Relaxed structures: LaIrGe

Films of LaIrGe with (001) faces were cut to different thicknesses. Each has the bulk's composition, and bare surfaces. Indices refer to the conventional cell of the ordered crystal (P213). The in-plane lattice was held at the bulk's, and all atoms relaxed.

LaIrGe (P213), relaxed in PBEsol:
{"group": "P2_13", "cell": {"a": 6.458}, "sites": [["Ge", "4a", 0.0875, 0.5875, 0.9125], ["Ir", "4a", 0.188, 0.312, 0.688], ["La", "4a", 0.1165, 0.1165, 0.1165]]}

LaIrGe (P213), relaxed in r2SCAN+D3(BJ)-ATM:
{"group": "P2_13", "cell": {"a": 6.487}, "sites": [["Ge", "4a", 0.0887, 0.5887, 0.9113], ["Ir", "4a", 0.1865, 0.3135, 0.6865], ["La", "4a", 0.1165, 0.1165, 0.1165]]}

The (001) surface of LaIrGe (P213), 6.5 Å film, relaxed in r2SCAN:
12
Lattice="6.5073 0 0 0 6.5073 0 0 0 18.328" pbc="T T F"
Ge 0.706 6.183 6.596
La 3.904 0.772 6.876
Ir 5.317 4.899 7.207
Ir 1.226 1.338 8.199
Ge 5.825 2.823 8.348
La 2.545 3.998 8.447
La 5.799 5.763 9.881
Ge 2.571 0.431 9.98
Ir 4.479 1.916 10.129
Ir 2.063 4.862 11.121
La 0.65 2.482 11.452
Ge 3.959 3.578 11.732

The (001) surface of LaIrGe (P213), 6.5 Å film, relaxed in PBEsol:
12
Lattice="6.4577 0 0 0 6.4577 0 0 0 18.328" pbc="T T F"
Ge 0.698 6.137 6.645
La 3.84 0.821 6.955
Ir 5.213 4.894 7.179
Ir 1.241 1.322 8.268
Ge 5.829 2.848 8.295
La 2.553 3.988 8.477
La 5.782 5.699 9.851
Ge 2.6 0.38 10.033
Ir 4.47 1.907 10.06
Ir 1.984 4.792 11.149
La 0.611 2.408 11.373
Ge 3.927 3.55 11.683

The (001) surface of LaIrGe (P213), 6.5 Å film, relaxed in r2SCAN+D3(BJ)-ATM:
12
Lattice="6.4869 0 0 0 6.4869 0 0 0 18.328" pbc="T T F"
Ge 0.703 6.158 6.589
La 3.894 0.779 6.871
Ir 5.292 4.879 7.204
Ir 1.224 1.33 8.192
Ge 5.81 2.815 8.355
La 2.536 3.99 8.444
La 5.78 5.74 9.884
Ge 2.567 0.429 9.973
Ir 4.468 1.914 10.136
Ir 2.049 4.852 11.124
La 0.651 2.465 11.457
Ge 3.946 3.573 11.739

The (001) surface of LaIrGe (P213), 9.7 Å film, relaxed in r2SCAN:
18
Lattice="6.5073 0 0 0 6.5073 0 0 0 21.5569" pbc="T T F"
Ge 0.719 6.026 6.582
La 4.017 0.718 6.841
Ir 5.33 4.749 7.253
Ir 1.35 1.238 8.066
Ge 5.97 2.703 8.416
La 2.623 3.988 8.41
Ge 2.643 0.366 9.856
La 5.813 5.724 9.922
Ir 4.449 1.93 10.121
Ir 2.058 5.184 11.435
La 0.694 2.471 11.635
Ge 3.864 3.619 11.7
La 3.884 0.735 13.147
Ge 0.537 5.956 13.14
Ir 5.157 4.491 13.491
Ir 1.178 1.495 14.304
La 2.49 3.971 14.716
Ge 5.788 2.773 14.975

The (001) surface of LaIrGe (P213), 9.7 Å film, relaxed in PBEsol:
18
Lattice="6.4577 0 0 0 6.4577 0 0 0 21.5569" pbc="T T F"
Ge 0.679 5.934 6.622
La 3.945 0.763 6.929
Ir 5.186 4.728 7.276
Ir 1.332 1.188 8.102
Ge 5.975 2.729 8.412
La 2.606 3.967 8.467
Ge 2.625 0.337 9.898
La 5.784 5.684 9.931
Ir 4.431 1.902 10.07
Ir 2.027 5.131 11.487
La 0.673 2.455 11.626
Ge 3.833 3.566 11.659
La 3.852 0.739 13.09
Ge 0.483 5.958 13.144
Ir 5.126 4.417 13.455
Ir 1.272 1.499 14.281
La 2.513 3.992 14.628
Ge 5.779 2.705 14.935

The (001) surface of LaIrGe (P213), 9.7 Å film, relaxed in r2SCAN+D3(BJ)-ATM:
18
Lattice="6.4869 0 0 0 6.4869 0 0 0 21.5569" pbc="T T F"
Ge 0.714 6.004 6.584
La 4.005 0.727 6.845
Ir 5.303 4.729 7.252
Ir 1.346 1.232 8.07
Ge 5.954 2.699 8.425
La 2.612 3.98 8.412
Ge 2.636 0.363 9.858
La 5.793 5.7 9.928
Ir 4.44 1.92 10.126
Ir 2.046 5.164 11.431
La 0.694 2.457 11.629
Ge 3.851 3.606 11.699
La 3.875 0.737 13.145
Ge 0.532 5.943 13.132
Ir 5.141 4.476 13.487
Ir 1.184 1.486 14.305
La 2.482 3.971 14.712
Ge 5.773 2.761 14.973

The (001) surface of LaIrGe (P213), 12.9 Å film, relaxed in r2SCAN:
24
Lattice="6.5073 0 0 0 6.5073 0 0 0 24.7858" pbc="T T F"
Ge 0.678 6.173 6.572
La 4.008 0.847 6.824
Ir 5.312 4.86 7.231
Ir 1.321 1.389 8.048
Ge 5.913 2.816 8.428
La 2.559 4.098 8.36
Ge 2.628 0.514 9.829
La 5.738 5.792 9.918
Ir 4.45 2.05 10.185
Ir 2.003 5.255 11.295
La 0.63 2.526 11.598
Ge 3.804 3.748 11.746
Ge 0.55 6.012 13.04
La 3.883 0.728 13.188
Ir 5.257 4.505 13.491
Ir 1.196 1.204 14.601
La 2.484 3.969 14.868
Ge 5.882 2.739 14.957
Ge 2.66 0.438 16.358
La 5.813 5.663 16.426
Ir 4.574 1.864 16.738
Ir 2.058 4.901 17.555
La 0.755 2.407 17.962
Ge 3.932 3.588 18.214

The (001) surface of LaIrGe (P213), 12.9 Å film, relaxed in PBEsol:
24
Lattice="6.4577 0 0 0 6.4577 0 0 0 24.7858" pbc="T T F"
Ge 0.652 6.094 6.632
La 3.951 0.881 6.932
Ir 5.188 4.834 7.26
Ir 1.314 1.348 8.111
Ge 5.916 2.838 8.438
La 2.556 4.074 8.411
Ge 2.623 0.466 9.882
La 5.725 5.735 9.956
Ir 4.45 1.996 10.155
Ir 1.981 5.182 11.355
La 0.615 2.502 11.595
Ge 3.776 3.664 11.719
Ge 0.547 6.022 13.066
La 3.844 0.727 13.191
Ir 5.21 4.505 13.431
Ir 1.221 1.233 14.631
La 2.496 3.952 14.83
Ge 5.852 2.763 14.904
Ge 2.687 0.391 16.347
La 5.785 5.612 16.375
Ir 4.542 1.881 16.674
Ir 1.959 4.853 17.525
La 0.722 2.348 17.854
Ge 3.881 3.593 18.154

The (001) surface of LaIrGe (P213), 12.9 Å film, relaxed in r2SCAN+D3(BJ)-ATM:
24
Lattice="6.4869 0 0 0 6.4869 0 0 0 24.7858" pbc="T T F"
Ge 0.673 6.149 6.577
La 3.998 0.852 6.832
Ir 5.288 4.838 7.238
Ir 1.317 1.381 8.056
Ge 5.898 2.808 8.443
La 2.548 4.087 8.366
Ge 2.622 0.507 9.834
La 5.718 5.766 9.931
Ir 4.44 2.037 10.195
Ir 1.994 5.234 11.297
La 0.635 2.512 11.598
Ge 3.79 3.731 11.75
Ge 0.547 5.999 13.036
La 3.878 0.731 13.188
Ir 5.238 4.497 13.489
Ir 1.196 1.206 14.591
La 2.475 3.964 14.855
Ge 5.865 2.736 14.952
Ge 2.655 0.435 16.343
La 5.792 5.643 16.42
Ir 4.56 1.862 16.73
Ir 2.044 4.893 17.548
La 0.754 2.391 17.954
Ge 3.917 3.581 18.209
